Relaxed structures: NiFe

Shear strain was applied to NiFe between [100] and [001]. The strain is the decrease of the right angle between them, in hundredths of a radian. Only the atoms relaxed in the strained cells.

NiFe (P4/mmm), spin-polarized, relaxed in OFR2 (VASP):
{"group": "P4/mmm", "cell": {"a": 2.475, "c": 3.535}, "sites": [["Fe", "1a", 0, 0, 0], ["Ni", "1d", 0.5, 0.5, 0.5]]}

NiFe (P4/mmm), +1.12% shear strain between [100] and [001], spin-polarized, relaxed in PBEsol (VASP):
{"group": "P2/m", "cell": {"a": 2.467, "b": 2.467, "c": 3.534, "beta": 90.64}, "sites": [["Fe", "1a", 0, 0, 0], ["Ni", "1h", 0.5, 0.5, 0.5]]}

NiFe (P4/mmm), +1.12% shear strain between [100] and [001], spin-polarized, relaxed in r2SCAN (GPAW):
{"group": "P2/m", "cell": {"a": 2.519, "b": 2.519, "c": 3.542, "beta": 90.64}, "sites": [["Fe", "1a", 0, 0, 0], ["Ni", "1h", 0.5, 0.5, 0.5]]}

NiFe (P4/mmm), +1.12% shear strain between [100] and [001], spin-polarized, relaxed in OFR2 (VASP):
{"group": "P2/m", "cell": {"a": 2.475, "b": 2.475, "c": 3.535, "beta": 90.64}, "sites": [["Fe", "1a", 0, 0, 0], ["Ni", "1h", 0.5, 0.5, 0.5]]}

NiFe (P4/mmm), +2.25% shear strain between [100] and [001], spin-polarized, relaxed in PBEsol (VASP):
{"group": "P2/m", "cell": {"a": 2.467, "b": 2.467, "c": 3.534, "beta": 91.29}, "sites": [["Fe", "1a", 0, 0, 0], ["Ni", "1h", 0.5, 0.5, 0.5]]}

NiFe (P4/mmm), +2.25% shear strain between [100] and [001], spin-polarized, relaxed in r2SCAN (GPAW):
{"group": "P2/m", "cell": {"a": 2.52, "b": 2.519, "c": 3.542, "beta": 91.29}, "sites": [["Fe", "1a", 0, 0, 0], ["Ni", "1h", 0.5, 0.5, 0.5]]}

NiFe (P4/mmm), +2.25% shear strain between [100] and [001], spin-polarized, relaxed in OFR2 (VASP):
{"group": "P2/m", "cell": {"a": 2.475, "b": 2.475, "c": 3.535, "beta": 91.29}, "sites": [["Fe", "1a", 0, 0, 0], ["Ni", "1h", 0.5, 0.5, 0.5]]}

NiFe (P4/mmm), +3.38% shear strain between [100] and [001], spin-polarized, relaxed in PBEsol (VASP):
{"group": "P2/m", "cell": {"a": 2.467, "b": 2.467, "c": 3.534, "beta": 91.94}, "sites": [["Fe", "1a", 0, 0, 0], ["Ni", "1h", 0.5, 0.5, 0.5]]}

NiFe (P4/mmm), +3.38% shear strain between [100] and [001], spin-polarized, relaxed in r2SCAN (GPAW):
{"group": "P2/m", "cell": {"a": 2.52, "b": 2.519, "c": 3.542, "beta": 91.94}, "sites": [["Fe", "1a", 0, 0, 0], ["Ni", "1h", 0.5, 0.5, 0.5]]}

NiFe (P4/mmm), +3.38% shear strain between [100] and [001], spin-polarized, relaxed in OFR2 (VASP):
{"group": "P2/m", "cell": {"a": 2.475, "b": 2.475, "c": 3.536, "beta": 91.94}, "sites": [["Fe", "1a", 0, 0, 0], ["Ni", "1h", 0.5, 0.5, 0.5]]}
